Relaxed structures: Zn8Se3Te5

In Zn8Se3Te5, every Zn atom was replaced by Cd or Hg. Each began in the structure of Zn8Se3Te5, and the atoms and the lattice relaxed within its symmetry.

Cd8Se3Te5 (P3m1), relaxed in r2SCAN (VASP):
{"group": "P3m1", "cell": {"a": 4.526, "c": 29.613}, "sites": [["Cd", "1b", "1/3", "2/3", 0.2547], ["Cd", "1b", "1/3", "2/3", 0.5011], ["Cd", "1b", "1/3", "2/3", 0.7471], ["Cd", "1b", "1/3", "2/3", 0.9934], ["Cd", "1c", "2/3", "1/3", 0.1243], ["Cd", "1c", "2/3", "1/3", 0.3702], ["Cd", "1c", "2/3", "1/3", 0.6316], ["Cd", "1c", "2/3", "1/3", 0.8779], ["Se", "1b", "1/3", "2/3", 0.3446], ["Se", "1c", "2/3", "1/3", 0.7215], ["Se", "1c", "2/3", "1/3", 0.9678], ["Te", "1b", "1/3", "2/3", 0.0895], ["Te", "1b", "1/3", "2/3", 0.5968], ["Te", "1b", "1/3", "2/3", 0.8431], ["Te", "1c", "2/3", "1/3", 0.22], ["Te", "1c", "2/3", "1/3", 0.4663]]}

Cd8Se3Te5 (P3m1), relaxed in PBEsol (GPAW):
{"group": "P3m1", "cell": {"a": 4.469, "c": 29.249}, "sites": [["Cd", "1b", "1/3", "2/3", 0.2546], ["Cd", "1b", "1/3", "2/3", 0.5011], ["Cd", "1b", "1/3", "2/3", 0.7471], ["Cd", "1b", "1/3", "2/3", 0.9936], ["Cd", "1c", "2/3", "1/3", 0.1244], ["Cd", "1c", "2/3", "1/3", 0.3704], ["Cd", "1c", "2/3", "1/3", 0.6314], ["Cd", "1c", "2/3", "1/3", 0.8778], ["Se", "1b", "1/3", "2/3", 0.3446], ["Se", "1c", "2/3", "1/3", 0.7214], ["Se", "1c", "2/3", "1/3", 0.9679], ["Te", "1b", "1/3", "2/3", 0.0896], ["Te", "1b", "1/3", "2/3", 0.5967], ["Te", "1b", "1/3", "2/3", 0.8431], ["Te", "1c", "2/3", "1/3", 0.2199], ["Te", "1c", "2/3", "1/3", 0.4664]]}

Hg8Se3Te5 (P3m1), relaxed in PBEsol (GPAW):
{"group": "P3m1", "cell": {"a": 4.509, "c": 29.519}, "sites": [["Hg", "1b", "1/3", "2/3", 0.254], ["Hg", "1b", "1/3", "2/3", 0.5013], ["Hg", "1b", "1/3", "2/3", 0.7476], ["Hg", "1b", "1/3", "2/3", 0.9943], ["Hg", "1c", "2/3", "1/3", 0.1247], ["Hg", "1c", "2/3", "1/3", 0.3709], ["Hg", "1c", "2/3", "1/3", 0.6306], ["Hg", "1c", "2/3", "1/3", 0.8773], ["Se", "1b", "1/3", "2/3", 0.3443], ["Se", "1c", "2/3", "1/3", 0.7209], ["Se", "1c", "2/3", "1/3", 0.9678], ["Te", "1b", "1/3", "2/3", 0.0901], ["Te", "1b", "1/3", "2/3", 0.5964], ["Te", "1b", "1/3", "2/3", 0.8433], ["Te", "1c", "2/3", "1/3", 0.2198], ["Te", "1c", "2/3", "1/3", 0.4667]]}
